ZrS2O6 (P-3m1)

ZrS2O6 was modelled from ZrSe2O6 (P-3m1) by replacing Se by S.

Method
The geometry is from r2SCAN+D3(BJ) (VASP, 520 eV cutoff) under symmetry constraints. Single-point runs followed with G0W0@r2SCAN (VASP). Values from rev-vdW-DF2 (VASP) and the machine-learned potential SevenNet-l3i5+D3(BJ) follow a separate relaxation.

Computing times, on virtual CPUs of a shared Intel Xeon server
Method | k-points | One run
r2SCAN+D3(BJ) (VASP) | 6×6×5 | 2 min on 1 CPU
rev-vdW-DF2 (VASP) | 6×6×5 | 81 s on 1 CPU
r2SCAN+rVV10 (VASP) | 6×6×5 | 4.5 min on 1 CPU
SCAN+rVV10 (VASP) | 6×6×5 | 2.4 min on 1 CPU
HSE06+D3 (VASP) | 3×3×3 | 7.1 min on 6 CPUs
DD-RSH-CAM (VASP) | 3×3×3 | 5 min on 4 CPUs
G0W0@r2SCAN (VASP) | 4×4×4 | 72 min on 16 CPUs
evGW@r2SCAN (VASP) | 3×3×2 | 10 min on 16 CPUs
G0W0+BSE (VASP) | 6×6×5 | 9.4 min on 16 CPUs
SevenNet-l3i5+D3(BJ) | n/a | under 1 s on 1 CPU
One run is the wall time to compute the 9-atom cell from scratch, at fixed geometry with those k-points, plus any analysis of its bands, orbitals and charges, which differs between methods. One run of DD-RSH-CAM (VASP) leaves out the run for its permittivity. Semilocal runs correct the energies, forces and stresses of HSE06+D3 (VASP) for a coarse k-mesh, and a single run's time leaves them out. The time of a method with +BSE in its name includes its semilocal bands and screening, but not the run whose gap it borrows.

The G0W0@r2SCAN gap is rough, as its basis and k-mesh aren't fully converged. The formation energy's elemental references include the S8 molecule.

Structure
Trigonal, P-3m1 (No. 164), with a = 5.332 Å, c = 5.321 Å
O 6i (0.1834, 0.3667, 0.223)
S 2d (1/3, 2/3, 0.342)
Zr 1a (0, 0, 0)

Zr has 6 O at 2.07 Å; S has 3 O at 1.52 Å.

Properties
Method | Band gap (eV) | Formation energy (eV/atom) | Volume per atom (Å³) | Harmonic-mean hole mass (m_e)
r2SCAN+D3(BJ) | 4.08 | −2.114 | 14.55 | 1.72
G0W0@r2SCAN | 5.99 | n/a | n/a | n/a
rev-vdW-DF2 | 3.69 | −2.056 | 14.91 | n/a
SevenNet-l3i5+D3(BJ) | n/a | −1.904 | 15.66 | n/a

In r2SCAN+D3(BJ) the gap is indirect; the valence edge is mainly O p and S p; the conduction edge is mainly Zr d. evGW@r2SCAN tends to overestimate gaps. The self-consistent evGW@r2SCAN in the program VASP gives a band gap of 6.90 eV. Excitons were added by the Bethe-Salpeter equation (G0W0+BSE, in VASP), on PBEsol bands moved rigidly to the gap of G0W0@r2SCAN. In tests, such excitons' binding energies lay up to 35% above those of published calculations. The ions are held still. In a polar crystal their screening weakens the real binding, at times severalfold if it is well under 1 eV. The equation's k-mesh and limited bands can put its refractive index 5% off, or 10% near the absorption edge. Too narrow a borrowed gap puts the excitons too low by as much, and an index too high. In G0W0+BSE, the lowest direct exciton's binding energy is 1.00 eV, the lowest bright exciton's energy is 5.21 eV and the mean refractive index at 589 nm is 1.92. The binding energy counts from the smallest direct gap, and that exciton is bright.

Stability
At 0 K, rev-vdW-DF2 finds a vibration that is very soft or unstable.